Relaxed structures: CaSiO3

In CaSiO3, one Ca atom in 6 (site 1 of 2) was replaced by Na or Sc. All runs used one cell of 30 atoms, in which the atoms and the lattice relaxed.

Na substituting for Ca (site 1 of 2) in CaSiO3 (C2/c), 1 in 6, spin-polarized, relaxed in r2SCAN:
{"group": "P-1", "cell": {"a": 6.844, "b": 6.857, "c": 10.512, "alpha": 71.85, "beta": 71.7, "gamma": 60.16}, "sites": [["Ca", "1g", 0, 0.5, 0.5], ["Ca", "2i", 0.1529, 0.6724, 0.9991], ["Ca", "2i", 0.3263, 0.8466, 0.5007], ["Na", "1d", 0.5, 0, 0], ["O", "2i", 0.0116, 0.8889, 0.3985], ["O", "2i", 0.0841, 0.9902, 0.1124], ["O", "2i", 0.1548, 0.3928, 0.8815], ["O", "2i", 0.1951, 0.5778, 0.2536], ["O", "2i", 0.2838, 0.4586, 0.5936], ["O", "2i", 0.3605, 0.6437, 0.7419], ["O", "2i", 0.3746, 0.1631, 0.3843], ["O", "2i", 0.4178, 0.8037, 0.2504], ["O", "2i", 0.4734, 0.2861, 0.0931], ["Si", "2i", 0.1604, 0.8368, 0.2515], ["Si", "2i", 0.3262, 0.4189, 0.7431], ["Si", "2i", 0.4216, 0.3243, 0.2443]]}

Na substituting for Ca (site 1 of 2) in CaSiO3 (C2/c), 1 in 6, spin-polarized, relaxed in PBEsol:
{"group": "P-1", "cell": {"a": 6.829, "b": 6.85, "c": 10.505, "alpha": 71.87, "beta": 71.69, "gamma": 60.1}, "sites": [["Ca", "1g", 0, 0.5, 0.5], ["Ca", "2i", 0.1534, 0.6724, 0.9991], ["Ca", "2i", 0.327, 0.8462, 0.5002], ["Na", "1d", 0.5, 0, 0], ["O", "2i", 0.0099, 0.8891, 0.4002], ["O", "2i", 0.0832, 0.9902, 0.1114], ["O", "2i", 0.1535, 0.3934, 0.8828], ["O", "2i", 0.1918, 0.5775, 0.2546], ["O", "2i", 0.2834, 0.4593, 0.5923], ["O", "2i", 0.358, 0.6467, 0.7414], ["O", "2i", 0.3741, 0.1623, 0.3862], ["O", "2i", 0.4174, 0.8054, 0.2511], ["O", "2i", 0.4734, 0.2867, 0.0922], ["Si", "2i", 0.1586, 0.8375, 0.252], ["Si", "2i", 0.325, 0.4195, 0.743], ["Si", "2i", 0.4215, 0.3231, 0.2447]]}

Sc substituting for Ca (site 1 of 2) in CaSiO3 (C2/c), 1 in 6, spin-polarized, relaxed in r2SCAN:
{"group": "P-1", "cell": {"a": 6.668, "b": 6.778, "c": 10.614, "alpha": 72.14, "beta": 72.19, "gamma": 60.75}, "sites": [["Ca", "1f", 0.5, 0, 0.5], ["Ca", "2i", 0.1562, 0.6711, 0.4952], ["Ca", "2i", 0.3267, 0.8476, 0.0006], ["O", "2i", 0.0012, 0.1212, 0.1039], ["O", "2i", 0.1036, 0.0052, 0.6107], ["O", "2i", 0.1784, 0.3706, 0.3923], ["O", "2i", 0.1963, 0.5881, 0.7298], ["O", "2i", 0.2512, 0.4629, 0.1037], ["O", "2i", 0.3491, 0.1837, 0.8893], ["O", "2i", 0.359, 0.6448, 0.239], ["O", "2i", 0.4165, 0.803, 0.7615], ["O", "2i", 0.4844, 0.2613, 0.6015], ["Sc", "1c", 0, 0.5, 0], ["Si", "2i", 0.1566, 0.8381, 0.7509], ["Si", "2i", 0.3201, 0.4178, 0.2449], ["Si", "2i", 0.4153, 0.3261, 0.7463]]}

Sc substituting for Ca (site 1 of 2) in CaSiO3 (C2/c), 1 in 6, spin-polarized, relaxed in PBEsol:
{"group": "P-1", "cell": {"a": 6.64, "b": 6.764, "c": 10.606, "alpha": 72.23, "beta": 72.33, "gamma": 60.79}, "sites": [["Ca", "1f", 0.5, 0, 0.5], ["Ca", "2i", 0.1561, 0.6705, 0.4939], ["Ca", "2i", 0.3265, 0.8497, 0.0005], ["O", "2i", 0.0022, 0.1272, 0.1016], ["O", "2i", 0.1042, 0.0094, 0.611], ["O", "2i", 0.1804, 0.3696, 0.3944], ["O", "2i", 0.1974, 0.5895, 0.7254], ["O", "2i", 0.2451, 0.4625, 0.1032], ["O", "2i", 0.3436, 0.1888, 0.8922], ["O", "2i", 0.3555, 0.6482, 0.236], ["O", "2i", 0.4167, 0.8049, 0.7648], ["O", "2i", 0.4903, 0.2563, 0.602], ["Sc", "1c", 0, 0.5, 0], ["Si", "2i", 0.1565, 0.8384, 0.7513], ["Si", "2i", 0.3175, 0.4176, 0.2445], ["Si", "2i", 0.4163, 0.3254, 0.7468]]}

Sc substituting for Ca (site 1 of 2) in CaSiO3 (C2/c), 1 in 6, spin-polarized, relaxed in HSE06:
{"group": "P-1", "cell": {"a": 6.714, "b": 6.811, "c": 10.599, "alpha": 72.13, "beta": 72.19, "gamma": 60.72}, "sites": [["Ca", "1f", 0.5, 0, 0.5], ["Ca", "2i", 0.1532, 0.6728, 0.4949], ["Ca", "2i", 0.325, 0.8521, 0.0005], ["O", "2i", 0.0017, 0.8781, 0.8953], ["O", "2i", 0.1053, 0.0041, 0.6108], ["O", "2i", 0.1792, 0.3714, 0.3913], ["O", "2i", 0.2, 0.5879, 0.7285], ["O", "2i", 0.2531, 0.4621, 0.1033], ["O", "2i", 0.3519, 0.1846, 0.8885], ["O", "2i", 0.3598, 0.6436, 0.2388], ["O", "2i", 0.4168, 0.8014, 0.7616], ["O", "2i", 0.4866, 0.2604, 0.6016], ["Sc", "1c", 0, 0.5, 0], ["Si", "2i", 0.1592, 0.8365, 0.7506], ["Si", "2i", 0.3213, 0.418, 0.2442], ["Si", "2i", 0.4171, 0.327, 0.7457]]}
